Relaxed structures: V2GaC

Films of V2GaC with (11-20) faces were cut to different thicknesses. Each has the bulk's composition, and bare surfaces. The in-plane lattice was held at the bulk's, and all atoms relaxed.

The (11-20) surface of V2GaC (P63/mmc), 4.4 Å film, relaxed in r2SCAN:
24
Lattice="12.7877 0 0 0 5.0526 0 0 0 15.9003" pbc="T T F"
C 0 2.526 6.484
C 6.394 2.526 6.484
Ga 9.591 0.659 6.586
Ga 3.197 4.394 6.586
V 1.228 1.071 6.793
V 5.165 1.071 6.793
V 7.622 3.982 6.793
V 11.559 3.982 6.793
C 0 0 7.95
C 6.394 0 7.95
V 7.454 1.633 7.95
V 11.727 1.633 7.95
Ga 3.197 2.122 7.95
Ga 9.591 2.931 7.95
V 1.061 3.42 7.95
V 5.333 3.42 7.95
V 1.228 1.071 9.107
V 5.165 1.071 9.107
V 7.622 3.982 9.107
V 11.559 3.982 9.107
Ga 9.591 0.659 9.314
Ga 3.197 4.394 9.314
C 0 2.526 9.416
C 6.394 2.526 9.416

The (11-20) surface of V2GaC (P63/mmc), 4.4 Å film, relaxed in PBEsol:
24
Lattice="12.7278 0 0 0 5.0234 0 0 0 15.9003" pbc="T T F"
C 0 2.512 6.49
C 6.364 2.512 6.49
Ga 9.546 0.667 6.591
Ga 3.182 4.357 6.591
V 1.218 1.052 6.798
V 5.146 1.052 6.798
V 7.582 3.972 6.798
V 11.51 3.972 6.798
C 0 0 7.95
C 6.364 0 7.95
V 7.423 1.632 7.95
V 11.668 1.632 7.95
Ga 3.182 2.078 7.95
Ga 9.546 2.945 7.95
V 1.059 3.392 7.95
V 5.304 3.392 7.95
V 1.218 1.052 9.102
V 5.146 1.052 9.102
V 7.582 3.972 9.102
V 11.51 3.972 9.102
Ga 9.546 0.667 9.309
Ga 3.182 4.357 9.309
C 0 2.512 9.41
C 6.364 2.512 9.41

The (11-20) surface of V2GaC (P63/mmc), 5.8 Å film, relaxed in r2SCAN:
32
Lattice="12.7877 0 0 0 5.0526 0 0 0 17.3504" pbc="T T F"
C 0 2.526 6.428
C 6.394 2.526 6.428
Ga 9.591 0.694 6.608
Ga 3.197 4.359 6.608
V 1.182 1.04 6.693
V 5.212 1.04 6.693
V 7.575 4.013 6.693
V 11.606 4.013 6.693
C 0 0 7.894
C 6.394 0 7.894
V 7.453 1.66 7.918
V 11.729 1.66 7.918
V 1.059 3.392 7.918
V 5.335 3.392 7.918
Ga 3.197 1.864 7.968
Ga 9.591 3.188 7.968
Ga 9.591 0.662 9.383
V 1.059 0.866 9.432
V 5.335 0.866 9.432
V 7.453 4.187 9.432
V 11.729 4.187 9.432
Ga 3.197 4.39 9.383
C 0 2.526 9.456
C 6.394 2.526 9.456
V 7.575 1.487 10.657
V 11.606 1.487 10.657
Ga 3.197 1.833 10.742
Ga 9.591 3.22 10.742
V 1.182 3.566 10.657
V 5.212 3.566 10.657
C 0 0 10.923
C 6.394 0 10.923

The (11-20) surface of V2GaC (P63/mmc), 5.8 Å film, relaxed in PBEsol:
32
Lattice="12.7278 0 0 0 5.0234 0 0 0 17.3504" pbc="T T F"
C 0 2.512 6.448
C 6.364 2.512 6.448
Ga 9.546 0.708 6.621
Ga 3.182 4.315 6.621
V 1.158 1.007 6.685
V 5.206 1.007 6.685
V 7.522 4.017 6.685
V 11.57 4.017 6.685
C 0 0 7.913
C 6.364 0 7.913
V 7.422 1.657 7.929
V 11.67 1.657 7.929
Ga 3.182 1.824 7.949
Ga 9.546 3.199 7.949
V 1.058 3.367 7.929
V 5.306 3.367 7.929
Ga 9.546 0.688 9.401
V 1.058 0.855 9.421
V 5.306 0.855 9.421
C 0 2.512 9.437
C 6.364 2.512 9.437
V 7.422 4.168 9.421
V 11.67 4.168 9.421
Ga 3.182 4.336 9.401
V 7.522 1.505 10.665
V 11.57 1.505 10.665
Ga 3.182 1.803 10.729
Ga 9.546 3.22 10.729
V 1.158 3.518 10.665
V 5.206 3.518 10.665
C 0 0 10.902
C 6.364 0 10.902

The (11-20) surface of V2GaC (P63/mmc), 7.3 Å film, relaxed in r2SCAN:
40
Lattice="12.7877 0 0 0 5.0526 0 0 0 18.8005" pbc="T T F"
C 0 2.526 6.413
C 6.394 2.526 6.413
Ga 9.591 0.689 6.644
Ga 3.197 4.363 6.644
V 1.167 1.041 6.68
V 5.227 1.041 6.68
V 7.561 4.012 6.68
V 11.621 4.012 6.68
C 0 0 7.893
C 6.394 0 7.893
V 7.471 1.679 7.909
V 11.711 1.679 7.909
Ga 3.197 1.833 7.948
Ga 9.591 3.22 7.948
V 1.077 3.374 7.909
V 5.317 3.374 7.909
V 1.079 0.837 9.4
V 5.315 0.837 9.4
Ga 9.591 0.824 9.4
C 0 2.526 9.4
C 6.394 2.526 9.4
Ga 3.197 4.229 9.4
V 7.472 4.215 9.4
V 11.709 4.215 9.4
C 0 0 10.908
C 6.394 0 10.908
V 7.471 1.679 10.891
V 11.711 1.679 10.891
Ga 3.197 1.833 10.852
Ga 9.591 3.22 10.852
V 1.077 3.374 10.891
V 5.317 3.374 10.891
V 1.167 1.041 12.121
V 5.227 1.041 12.121
V 7.561 4.012 12.121
V 11.621 4.012 12.121
Ga 9.591 0.689 12.157
Ga 3.197 4.363 12.157
C 0 2.526 12.388
C 6.394 2.526 12.388

The (11-20) surface of V2GaC (P63/mmc), 7.3 Å film, relaxed in PBEsol:
40
Lattice="12.7278 0 0 0 5.0234 0 0 0 18.8005" pbc="T T F"
C 0 2.512 6.437
C 6.364 2.512 6.437
Ga 9.546 0.707 6.637
Ga 3.182 4.316 6.637
V 1.139 1.002 6.665
V 5.225 1.002 6.665
V 7.503 4.021 6.665
V 11.589 4.021 6.665
C 0 0 7.908
C 6.364 0 7.908
V 7.437 1.669 7.923
V 11.655 1.669 7.923
Ga 3.182 1.789 7.938
Ga 9.546 3.235 7.938
V 1.073 3.355 7.923
V 5.291 3.355 7.923
V 1.069 0.83 9.4
V 5.295 0.83 9.4
Ga 9.546 0.817 9.4
C 0 2.512 9.4
C 6.364 2.512 9.4
Ga 3.182 4.207 9.4
V 7.433 4.193 9.4
V 11.659 4.193 9.4
C 0 0 10.893
C 6.364 0 10.893
V 7.437 1.669 10.878
V 11.655 1.669 10.878
Ga 3.182 1.789 10.863
Ga 9.546 3.235 10.863
V 1.073 3.355 10.878
V 5.291 3.355 10.878
V 1.139 1.002 12.136
V 5.225 1.002 12.136
V 7.503 4.021 12.136
V 11.589 4.021 12.136
Ga 9.546 0.707 12.164
Ga 3.182 4.316 12.164
C 0 2.512 12.363
C 6.364 2.512 12.363
